Relaxed structures: NaZrAl4

In NaZrAl4, one Al atom in 16 (site 1 of 4) was replaced by Zn, In or Hg. All runs used one cell of 24 atoms, in which the atoms and the lattice relaxed.

Zn substituting for Al (site 1 of 4) in NaZrAl4 (Pm), 1 in 16, relaxed in PBEsol (VASP):
24
Lattice="5.0885 5.9507 -0.299 -5.0885 5.9507 0.299 -2.7211 0 7.6381" pbc="T T T"
Al 3.882 5.951 0.069
Al -1.231 2.978 0.377
Zn -1.235 5.951 0.416
Al -1.231 8.924 0.377
Na 1.61 2.983 2.183
Na 1.623 5.951 2.177
Na 1.61 8.918 2.183
Na -3.466 5.951 2.446
Al -0.834 4.49 2.735
Al -0.834 7.412 2.735
Al -0.819 1.491 2.751
Al -0.819 10.41 2.751
Al 3.262 5.951 4.616
Al -1.82 2.985 4.909
Al -1.823 5.951 4.899
Al -1.82 8.916 4.909
Zr 0.758 4.455 5.229
Zr 0.758 7.447 5.229
Zr -4.327 4.474 5.531
Zr -4.327 7.427 5.531
Al -1.554 1.498 7.172
Al -1.599 4.483 7.182
Al -1.599 7.419 7.182
Al -1.554 10.403 7.172

In substituting for Al (site 1 of 4) in NaZrAl4 (Pm), 1 in 16, relaxed in PBEsol (VASP):
24
Lattice="5.1132 5.9798 -0.3717 -5.1132 5.9798 0.3717 -2.834 0 7.7852" pbc="T T T"
Al 3.861 5.98 0.032
Al -1.209 2.933 0.397
Al -1.209 9.027 0.397
In -1.259 5.98 0.467
Na 1.563 2.979 2.156
Na 1.518 5.98 2.187
Na 1.563 8.98 2.156
Na -3.544 5.98 2.568
Al -0.896 1.471 2.807
Al -0.896 10.488 2.807
Al -0.879 4.391 2.89
Al -0.879 7.569 2.89
Al 3.224 5.98 4.606
Al -1.909 2.967 4.985
Al -1.892 5.98 5.022
Al -1.909 8.993 4.985
Zr 0.714 4.492 5.317
Zr 0.714 7.468 5.317
Zr -4.406 4.467 5.645
Zr -4.406 7.493 5.645
Al -1.693 1.494 7.256
Al -1.572 4.423 7.26
Al -1.572 7.537 7.26
Al -1.693 10.466 7.256

Hg substituting for Al (site 1 of 4) in NaZrAl4 (Pm), 1 in 16, relaxed in PBEsol (VASP):
24
Lattice="5.1084 5.9673 -0.337 -5.1084 5.9673 0.337 -2.7831 0 7.7258" pbc="T T T"
Al 3.873 5.967 0.048
Al -1.227 2.941 0.391
Al -1.227 8.993 0.391
Hg -1.274 5.967 0.508
Na 1.589 2.983 2.17
Na 1.565 5.967 2.173
Na 1.589 8.952 2.17
Na -3.514 5.967 2.513
Al -0.853 1.488 2.781
Al -0.856 4.438 2.838
Al -0.856 7.497 2.838
Al -0.853 10.447 2.781
Al 3.252 5.967 4.612
Al -1.868 2.981 4.946
Al -1.868 8.953 4.946
Al -1.86 5.967 4.974
Zr 0.741 4.472 5.276
Zr 0.741 7.463 5.276
Zr -4.374 4.474 5.591
Zr -4.374 7.461 5.591
Al -1.643 1.508 7.217
Al -1.565 4.435 7.225
Al -1.565 7.5 7.225
Al -1.643 10.426 7.217
